Computed properties of TlPbGaBr6 (P3)

This crystal was modelled from TlSnGaF6 (P3) by replacing Sn by Pb, then replacing F by Br.

How was it computed?
Structure relaxed by r2SCAN in our DFT code. Relaxed separately: the hybrid r2SCANh (our DFT code) and PBEsol (our DFT code).

Computing times, on virtual CPUs of a shared AMD EPYC server
Method | k-points | One run
r2SCAN (our DFT code) | 4×4×4 | 43 s on 1 CPU
r2SCAN (GPAW) | 4×4×4 | not given
PBEsol (our DFT code) | 4×4×4 | 27 s on 1 CPU
MS2 (GPAW) | 4×4×4 | not given
MGGAC (VASP) | 4×4×4 | not given
r2SCANh (our DFT code) | 3×3×3 | 63 s on 2 CPUs
One run is the wall time to compute the 9-atom cell from scratch, at fixed geometry with those k-points, plus any analysis of its bands, orbitals and charges, which differs between methods. Semilocal runs correct the energies, forces and stresses of r2SCANh (our DFT code) for a coarse k-mesh, and a single run's time leaves them out.

Spin-orbit coupling is left out of the properties listed below, though the crystal holds Pb and Tl. The formation energy's elemental references include the Br2 molecule. r2SCANh is a global hybrid on r2SCAN.

Where are the atoms?
The crystal is trigonal (P3). Its primitive cell in fractional coordinates:
a, b, c = 7.259, 7.259, 6.437 Å; α, β, γ = 90°, 90°, 120°
Br 0.0121 0.4461 0.1999
Br 0.5539 0.566 0.1999
Br 0.434 0.9879 0.1999
Br 0.0894 0.7476 0.6546
Br 0.2524 0.3417 0.6546
Br 0.6583 0.9106 0.6546
Ga 0.3333 0.6667 0.4513
Pb 0.6667 0.3333 0.5034
Tl 0 0 0.0795

What does the calculation predict?
Band gap (eV): r2SCAN gives 2.55, r2SCANh gives 3.19, PBEsol gives 2.22
Formation energy (eV/atom): r2SCAN gives −1.066, PBEsol gives −0.934
Volume per atom (Å³): r2SCAN gives 32.64, r2SCANh gives 32.47, PBEsol gives 32.16
Mean static permittivity: PBEsol gives 14.7
Bulk modulus (GPa): PBEsol gives 8

In r2SCAN the gap is indirect; the valence edge is mainly Br p; the conduction edge is mainly Ga s and Br p. LDA in the program GPAW has no result, as it relaxes the crystal to another structure. Local-orbital PBEsol in the program CP2K has no result, as it relaxes the crystal to another structure.

What is known of its stability?
At 0 K, r2SCAN finds no imaginary vibration at the zone centre.